Ni5Co2Sn (I4/mmm)

Ni5Co2Sn was derived from Ni5Cu2Sn (I4/mmm) by replacing Cu by Co.

Method
Our DFT code relaxed the cell in PBEsol, with our DFT code's soft PAW datasets, plane waves to 420 eV, Gaussian smearing of 0.1 eV. That geometry also served for v2-sregTM (VASP). A copy was also relaxed with the hybrid HSE06 (our DFT code) and the machine-learned potential SevenNet-0.

Computing times, on virtual CPUs of a shared AMD EPYC server
Method | k-points | One run
PBEsol (our DFT code) | 11×11×11 | 1.8 min on 1 CPU
v2-sregTM (VASP) | 11×11×11 | not given
r2SCAN (GPAW) | 11×11×11 | not given
HSE06 (our DFT code) | 9×9×9 | 89 s on 16 CPUs
SevenNet-0 | n/a | under 1 s on 1 CPU
One run is the wall time to compute the 8-atom cell from scratch, at fixed geometry with those k-points, plus any analysis of its bands, orbitals and charges, which differs between methods.

HSE06 tends to make a metal's bands too wide and its moments too large, so a GGA is often nearer to measurement. v2-sregTM is a simplified and regularised form of Tao and Mo's meta-GGA. The density of states is a broadened average over interpolated bands, and can be 20% or more from the value at the Fermi level itself. The spins were started parallel, and another order may lie lower.

Structure
The crystal is tetragonal (I4/mmm). Its primitive cell in POSCAR format:
Ni5Co2Sn
1.0
-3.5794 0 0
0 3.5794 0
1.7897 -1.7897 -7.1444
Ni Co Sn
5 2 1
Direct
0 0 0
0.8654 0.3654 0.7309
0.1346 0.6346 0.2691
0.3654 0.8654 0.7309
0.6346 0.1346 0.2691
0.7511 0.7511 0.5021
0.2489 0.2489 0.4979
0.5 0.5 0

Properties
Property | PBEsol | HSE06 | SevenNet-0 | v2-sregTM
Formation energy (eV/atom) | −0.071 | n/a | −0.040 | n/a
Spin moment per atom (μB) | 0.63 | 0.89 | n/a | 0.67
Volume per atom (Å³) | 11.44 | n/a | 11.97 | n/a
Bulk modulus (GPa) | 204 | n/a | 183 | n/a
Density of states at E_F (states/eV per atom) | 1.02 | 0.37 | n/a | 0.86
Shear modulus (GPa) | 87 | n/a | 52 | n/a

It has no band gap in PBEsol, and the states at the Fermi level are mainly Ni d and Co d. It has none in HSE06 either.

Stability
At 0 K, PBEsol finds no imaginary vibration at the zone centre.